Computed properties of AlIn3Te4 (I422)

AlIn3Te4 was modelled from InTe (I4/mcm) by replacing 25% of the In by Al in an ordered pattern.

How was it computed?
Structure relaxed by r2SCAN in our DFT code. Relaxed separately: the hybrid HISS (our DFT code), PBEsol (our DFT code) and the machine-learned potential PET-OMat-S.

Computing times, on virtual CPUs of a shared AMD EPYC server
Method | k-points | One run
r2SCAN (our DFT code) | 5×5×5 | 66 s on 1 CPU
r2SCAN (VASP) | 5×5×5 | not given
PBEsol (our DFT code) | 5×5×5 | 39 s on 1 CPU
LAK (VASP) | 5×5×5 | not given
MS0 (VASP) | 5×5×5 | not given
HISS (our DFT code) | 3×3×3 | 93 s on 1 CPU
HSE06 (VASP) | 3×3×3 | not given
PET-OMat-S | n/a | under 1 s on 1 CPU
One run is the wall time to compute the 8-atom cell from scratch, at fixed geometry with those k-points, plus any analysis of its bands, orbitals and charges, which differs between methods. Semilocal runs correct the energies, forces and stresses of HISS (our DFT code) and HSE06 (VASP) for a coarse k-mesh, and a single run's time leaves them out.

A machine-learned potential finds that this structure, once disturbed, distorts and gains at least 68 meV per atom. Spin-orbit coupling is left out of the properties listed below, though the crystal holds Te. HISS is a doubly range-separated hybrid on PBE, with exact exchange only at middle range.

What does the calculation predict?
Band gap (eV): r2SCAN gives 0.00, HISS gives 0.31, PBEsol gives 0.00
Formation energy (eV/atom): r2SCAN gives −0.229, PBEsol gives −0.144, PET-OMat-S gives −0.179
Volume per atom (Å³): r2SCAN gives 32.08, HISS gives 31.76, PBEsol gives 29.09, PET-OMat-S gives 32.15
Harmonic-mean hole mass (m_e): HISS gives 0.26

It has no band gap in r2SCAN.

What is known of its stability?
At 0 K, r2SCAN finds it unstable, with imaginary vibration at the zone centre (down to 89i cm⁻¹).

Where are the atoms?
The crystal is tetragonal (I422). Its primitive cell in fractional coordinates:
a, b, c = 6.977, 6.977, 6.977 Å; α, β, γ = 105.22°, 105.22°, 118.35°
Al 0.25 0.25 0
In 0.75 0.75 0
In 0.75 0.25 0.5
In 0.25 0.75 0.5
Te 0.683 0.183 0.866
Te 0.317 0.817 0.134
Te 0.183 0.317 0.5
Te 0.817 0.683 0.5